Cubic Zr4Fe6CoSi6 from first principles

The starting structure is that of Zr4Co7Ge6 (Im-3m), with the Co on one of its sites replaced by Fe, and Ge replaced by Si.

VASP relaxed the atoms and the lattice in PBE, with PBE PAW potentials (Si, Fe_pv, Co, Zr_sv), a 520 eV cutoff, Gaussian smearing of 0.1 eV and 5×5×5 k-points along the computed cell's own vectors. The spins are collinear and spin–orbit coupling is left out, so no moment has an orbital part. An atom's moment is the part within a sphere round it, so the atoms' moments needn't add up to the cell's. In a test, such moments on V to Ni lay typically 0.2 to 0.4 μB from measured ordered moments. In a test, a search of spin orders like the one below ended with antiparallel spins for three in four known antiferromagnets, and with parallel ones for seven in eight ferromagnets.

Computing times, on virtual CPUs of a shared server
Method | k-points | Work | Runs | Total CPU time
PBE (VASP) | 5×5×5 | 1 cell of 17 atoms, relaxed | 4 | 82 min
A total includes any relaxation, mostly from another method's geometry, and further runs for band edges, spin states, other properties or references, whose cells and meshes can differ.

The PBE formation energy is against the pure elements, each relaxed by the same method, and has no fitted corrections. In a test on known compounds, such values lay typically 0.05 eV per atom from measured enthalpies, and over 0.18 in one case of ten. It doesn't show whether the crystal is stable against other compounds.

Net spin moment of the 17-atom cell: PBE gives 4.92 μB
Formation energy: PBE gives −0.662 eV/atom
Volume: PBE gives 13.79 Å³ per atom

In PBE the state given has antiparallel spins that don't cancel, and no gap or one of under 0.1 eV. Its spins started with sizes of 3 μB on Fe and 2.5 μB on Co. The crystal was first relaxed from a start with parallel spins, and two other patterns of signs were then tried at that geometry. The first state is the one given. The nearest other had antiparallel spins that cancel, and lay 62 meV per atom of Fe above it. An order that wasn't tried may lie lower. The relaxation kept the symmetry of the atoms and their starting spins. Any distortions of under 0.02 Å were then averaged out.

The crystal is cubic, Im-3m (No. 229), with a = 7.769 Å. These and the sites are of the conventional cell, and the computed one has 17 atoms.

Element | Site | Position | Spin moment in PBE (μB)
Si | 12e | 0, 0, 0.3205 | −0.02
Fe | 12d | 0, 1/4, 1/2 | 0.97
Co | 2a | 0, 0, 0 | −0.28
Zr | 8c | 1/4, 1/4, 1/4 | −0.09